Ca2VSeO6 (I4/m)

The starting structure is that of Sr2NiTeO6 (I4/m), with Ni replaced by V, Te replaced by Se, and Sr replaced by Ca.

Method
VASP relaxed the atoms and the lattice in PBE+U, with PBE PAW potentials (O, Ca_pv, V_pv, Se), a 520 eV cutoff, Gaussian smearing of 0.05 eV, U = 3.25 eV on V d and 4×4×3 k-points along the computed cell's own vectors. r2SCAN was run once at that geometry, with no U, from the same starting spins. The spins are collinear and spin–orbit coupling is left out, so no moment has an orbital part. An atom's moment is the part within a sphere round it, so the atoms' moments needn't add up to the cell's. In a test, such moments on V to Ni lay typically 0.2 to 0.4 μB from measured ordered moments. In a test, a search of spin orders like the one below ended with antiparallel spins for three in four known antiferromagnets, and with parallel ones for seven in eight ferromagnets.

Computing times, on virtual CPUs of a shared Intel Xeon server
Method | k-points | Work | Runs | Total CPU time
PBE+U (VASP) | 4×4×3 | 1 cell of 20 atoms, relaxed | 10 | 3.4 h
r2SCAN (VASP) | 4×4×3 | 1 cell of 20 atoms, fixed geometry | 1 | 34 min
A total includes any relaxation, mostly from another method's geometry, and further runs for band edges, spin states, other properties or references, whose cells and meshes can differ.

A machine-learned potential finds that the relaxed structure, once disturbed, distorts and gains about 107 meV per atom or more. The PBE+U formation energy is against the pure elements, each relaxed by the same method but with no U on V. It includes the fitted corrections of Wang et al. (2021) that the Materials Project uses: −0.687 eV for each O and −1.700 eV for each V. In a test on known compounds, such values lay typically 0.05 eV per atom from measured enthalpies, and over 0.18 in one case of ten. It doesn't show whether the crystal is stable against other compounds.

Structure
The crystal is tetragonal (I4/m). Its 20-atom cell in POSCAR format:
Ca2VSeO6
1.0
-2.7598 2.7598 -3.9041
2.7598 -2.7598 -3.9041
-5.5196 -5.5196 0
O Ca V Se
12 4 2 2
Direct
0.2413 0.2413 0
0.7587 0.7587 0
0.4359 0.5641 0.7482
0.0641 0.9359 0.7518
0.7518 0.2482 0.9359
0.7482 0.2518 0.5641
0.7413 0.7413 0.5
0.2587 0.2587 0.5
0.9359 0.0641 0.2482
0.5641 0.4359 0.2518
0.2518 0.7482 0.4359
0.2482 0.7518 0.0641
0.5 0 0.75
0 0.5 0.75
0 0.5 0.25
0.5 0 0.25
0 0 0
0.5 0.5 0.5
0.5 0.5 0
0 0 0.5

Spin moments in μB, in the same order of atoms:
PBE+U: −0.03 −0.03 −0.01 0.01 0.00 0.00 0.03 0.03 0.01 −0.01 0.00 0.00 0.00 0.00 0.00 0.00 0.97 −0.97 0.00 0.00
r2SCAN: −0.03 −0.03 −0.01 0.01 0.01 −0.01 0.03 0.03 0.01 −0.01 −0.01 0.01 0.00 0.00 0.00 0.00 0.93 −0.93 0.00 0.00

Results
Property | Method and value
Net spin moment of the 20-atom cell | PBE+U gives 0.00 μB, r2SCAN gives 0.00 μB
Formation energy | PBE+U gives −2.390 eV/atom
Volume | PBE+U gives 11.89 Å³ per atom

In PBE+U the state given has antiparallel spins that cancel, and a gap at the computed k-points. Its spins started with sizes of 3 μB on V. The cell was doubled to hold this order. The crystal was first relaxed from a start with parallel spins, and two other patterns of signs were then tried at that geometry. The lower lay 5 meV per atom of V below the first state, so it was relaxed in its turn and is the one given. The first had parallel spins, with a net moment of 2.00 μB for this cell. So small a difference leaves the true order open. The relaxation kept the symmetry of the atoms and their starting spins. Any distortions of under 0.02 Å were then averaged out.